ZrWO5 (Pm)

ZrWO5 was modelled from ZrMoO5 (Pm; itself made from Ta2O5 by substitution) by replacing Mo by W.

We optimised the atoms and lattice with plane-wave PBEsol in VASP, keeping the symmetry. For comparison we relaxed it with the machine-learned potential PET-MAD-S 1.6.

Computing times, on virtual CPUs of a shared server
Method | k-points | One run
PBEsol (VASP) | 10×10×6 | 1.7 min on 8 CPUs
PET-MAD-S 1.6 | n/a | under 1 s on 1 CPU
One run is the wall time to compute the 7-atom cell from scratch, at fixed geometry with those k-points, plus any analysis of its bands, orbitals and charges, which differs between methods.

Spin-orbit coupling is left out of the properties listed below, though the crystal holds W.

The crystal is monoclinic (Pm). Its primitive cell in POSCAR format:
ZrWO5
1.0
3.8719 0 0.279
0 3.7936 0
-1.362 0 6.4287
O Zr W
5 1 1
Direct
0.6952 0.5 0.7951
0.2183 0.5 0.2763
0.2049 0 0.8328
0.7525 0 0.0891
0.6097 0 0.51
0.2969 0 0.2131
0.7226 0 0.7836

Zr has 6 O at 1.97 to 2.48 Å; W has 6 O at 1.79 to 2.08 Å.

Method | Band gap (eV) | Formation energy (eV/atom) | Volume per atom (Å³)
PBEsol | 0.55 | −2.668 | 13.70
PET-MAD-S 1.6 | n/a | n/a | 13.55

In PBEsol the gap is indirect; the valence edge is mainly O p; the conduction edge is mainly W d. mBJ in the program VASP has no result, as it failed a test of convergence.

At 0 K, PET-MAD-S 1.6 finds it unstable, with imaginary vibration at the zone centre (down to 146i cm⁻¹).